Relaxed structures: Ru3IrO8

The amount of N in Ru3IrO8 was varied, by putting it in place of one O atom (site 2 of 4) in cells of 24 and 12 atoms. In each cell the atoms and the lattice relaxed.

Ru3IrO8 (Pmmm), relaxed in TPSS (VASP):
{"group": "Pmmm", "cell": {"a": 3.145, "b": 6.369, "c": 6.374}, "sites": [["Ir", "1f", 0.5, 0.5, 0], ["O", "2m", 0, 0.3052, 0], ["O", "2n", 0, 0.1938, 0.5], ["O", "2s", 0.5, 0, 0.1942], ["O", "2t", 0.5, 0.5, 0.3089], ["Ru", "1a", 0, 0, 0], ["Ru", "1d", 0.5, 0, 0.5], ["Ru", "1g", 0, 0.5, 0.5]]}

N substituting for O (site 2 of 4) in Ru3IrO8 (Pmmm), 6.25% N, relaxed in PBE (Quantum ESPRESSO):
{"group": "Cmm2", "cell": {"a": 6.27, "b": 12.805, "c": 6.411}, "sites": [["Ir", "4d", 0.2454, 0, 0.5069], ["N", "2a", 0, 0, 0.694], ["O", "2a", 0, 0, 0.3096], ["O", "2b", 0, 0.5, 0.3038], ["O", "2b", 0, 0.5, 0.6989], ["O", "4e", 0, 0.2493, 0.8054], ["O", "4e", 0, 0.2505, 0.1935], ["O", "8f", 0.2492, 0.4026, 0.9986], ["O", "8f", 0.2492, 0.1542, 0.5008], ["Ru", "2a", 0, 0, 0.9831], ["Ru", "2b", 0, 0.5, 0.0045], ["Ru", "4c", 0.25, 0.25, 0.9997], ["Ru", "4e", 0, 0.2503, 0.4987]]}

N substituting for O (site 2 of 4) in Ru3IrO8 (Pmmm), 6.25% N, relaxed in TPSS (VASP):
{"group": "Cmm2", "cell": {"a": 6.284, "b": 12.748, "c": 6.38}, "sites": [["Ir", "4d", 0.246, 0, 0.5063], ["N", "2a", 0, 0, 0.6947], ["O", "2a", 0, 0, 0.3087], ["O", "2b", 0, 0.5, 0.3039], ["O", "2b", 0, 0.5, 0.6986], ["O", "4e", 0, 0.2492, 0.8054], ["O", "4e", 0, 0.2504, 0.1933], ["O", "8f", 0.2492, 0.4026, 0.9988], ["O", "8f", 0.2494, 0.1545, 0.5006], ["Ru", "2a", 0, 0, 0.9857], ["Ru", "2b", 0, 0.5, 0.004], ["Ru", "4c", 0.25, 0.25, 0.9996], ["Ru", "4e", 0, 0.2502, 0.4988]]}

N substituting for O (site 2 of 4) in Ru3IrO8 (Pmmm), 12.5% N, relaxed in PBE (Quantum ESPRESSO):
12
Lattice="-3.1227 0 0 0 0 6.4162 0 6.4152 0" pbc="T T T"
O -1.561 1.259 0.011
Ru -1.561 3.208 0.001
O -1.561 5.156 0.011
Ru 0 0 0.067
O 0 3.208 1.253
N 0 0 1.935
Ir -1.561 0 3.132
O -1.561 1.981 3.201
Ru 0 3.208 3.224
O -1.561 4.435 3.201
O 0 0 4.453
O 0 3.208 5.176

N substituting for O (site 2 of 4) in Ru3IrO8 (Pmmm), 12.5% N, relaxed in TPSS (VASP):
12
Lattice="-3.1301 0 0 0 0 6.3886 0 6.3856 0" pbc="T T T"
O -1.565 1.254 0.008
Ru -1.565 3.193 0.003
O -1.565 5.132 0.008
Ru 0 0 0.055
O 0 3.193 1.249
N 0 0 1.922
Ir -1.565 0 3.125
O -1.565 1.975 3.19
Ru 0 3.193 3.211
O -1.565 4.411 3.19
O 0 0 4.437
O 0 3.193 5.156
